Computed properties of Ta4WMo3 (Fmmm)

Ta4WMo3 was built from Ta4WMo3 (Pmmm) by rearranging the Mo and W atoms into a pattern of space group Fmmm.

Method
Structure relaxed by r2SCAN in the program VASP. Relaxed separately: PBEsol (Quantum ESPRESSO) and the machine-learned potential MACE-MPA-0.

Computing times, on virtual CPUs of a shared AMD EPYC server
Method | k-points | One run
r2SCAN (VASP) | 7×7×7 | not given
PBEsol (Quantum ESPRESSO) | 7×7×7 | 12 min on 16 CPUs
r2SCAN-L (VASP) | 7×7×7 | not given
MACE-MPA-0 | n/a | under 1 s on 1 CPU
One run is the wall time to compute the 16-atom cell from scratch, at fixed geometry with those k-points, plus any analysis of its bands, orbitals and charges, which differs between methods.

The density of states is a broadened average over interpolated bands, and can be 20% or more from the value at the Fermi level itself. The k-mesh alone can make changes of about 3% in the density of states, so its trend here is hardly resolved.

Structure
data_Ta4WMo3
_symmetry_space_group_name_H-M 'Fmmm'
_symmetry_Int_Tables_number 69
_cell_length_a 6.444
_cell_length_b 9.119
_cell_length_c 18.207
_cell_angle_alpha 90
_cell_angle_beta 90
_cell_angle_gamma 90
loop_
_atom_site_label
_atom_site_fract_x
_atom_site_fract_y
_atom_site_fract_z
Mo1 0 0.2488 0
Mo2 0 0 0.3751
W1 0 0 0.1251
Ta1 0.25 0 0.25
Ta2 0.2511 0 0
Ta3 0.25 0.25 0.125
Mo3 0 0.25 0.25

Properties
Formation energy (eV/atom): r2SCAN gives −0.167, PBEsol gives −0.168, MACE-MPA-0 gives −0.166
Volume per atom (Å³): r2SCAN gives 16.72, PBEsol gives 16.32, MACE-MPA-0 gives 16.94
Bulk modulus (GPa): MACE-MPA-0 gives 276
Density of states within 0.4 eV of E_F (states/eV per atom): r2SCAN gives 0.77, PBEsol gives 0.75

It has no band gap in r2SCAN, and the states at the Fermi level are mainly Mo d and Ta d.

Stability
At 0 K, MACE-MPA-0 finds no imaginary vibration in a supercell of 64 atoms.